W2B3 (Cmcm)

This crystal was built from Cr2B3 (Cmcm) by replacing Cr by W.

Method
r2SCAN: meta-GGA DFT (our DFT code), gave the structure
PBEsol: plane-wave DFT (our DFT code), relaxed for itself
MACE-MPA-0: machine-learned potential, relaxed for itself

Computing times, on virtual CPUs of a shared AMD EPYC server
Method | k-points | One run
r2SCAN (our DFT code) | 11×11×11 | 83 s on 1 CPU
PBEsol (our DFT code) | 11×11×11 | 61 s on 1 CPU
SCAN+rVV10 (VASP) | 11×11×11 | not given
r2SCAN+rVV10 (our DFT code) | 11×11×11 | 48 s on 1 CPU
HSE06 (our DFT code) | 10×10×10 | 1.9 min on 12 CPUs
RPA@PBEsol (VASP) | n/a | not given
MACE-MPA-0 | n/a | under 1 s on 1 CPU
One run is the wall time to compute the 10-atom cell from scratch, at fixed geometry with those k-points, plus any analysis of its bands, orbitals and charges, which differs between methods. The RPA's time for a cell covers about twenty starts of its program, on the primitive cell and several k-meshes, which count as one run.

The density of states is a broadened average over interpolated bands, and can be 20% or more from the value at the Fermi level itself.

Structure
data_W2B3
_symmetry_space_group_name_H-M 'Cmcm'
_symmetry_Int_Tables_number 63
_cell_length_a 3.217
_cell_length_b 19.017
_cell_length_c 3.067
_cell_angle_alpha 90
_cell_angle_beta 90
_cell_angle_gamma 90
loop_
_atom_site_label
_atom_site_fract_x
_atom_site_fract_y
_atom_site_fract_z
B1 0 0.6163 0.25
B2 0 0.523 0.25
B3 0 0.3295 0.25
W1 0 0.0711 0.75
W2 0 0.2003 0.25

Properties
Property | r2SCAN | PBEsol | MACE-MPA-0
Formation energy (eV/atom) | −0.191 | −0.263 | −0.238
Volume per atom (Å³) | 9.38 | 9.31 | 9.39
Bulk modulus (GPa) | 346 | 347 | 350
Density of states at E_F (states/eV per atom) | 0.36 | 0.38 | n/a
Shear modulus (GPa) | 166 | 163 | 170
Debye temperature from elasticity (K) | 539 | 535 | 546
Highest phonon at Γ (cm⁻¹) | n/a | 822 | 798

It has no band gap in r2SCAN, and the states at the Fermi level are mainly W d. It has none in HSE06 either.

Stability
At 0 K, PBEsol finds no imaginary vibration at the zone centre. The RPA's numerical error is about 5 meV per atom in a crystal with a clear gap and 15 in one without (40 in a magnetic metal), or at times three times that, so it doesn't resolve smaller differences. In RPA@PBEsol (VASP), at the r2SCAN geometry and so with some strain energy, this crystal's formation energy from the elements is −0.186 eV/atom.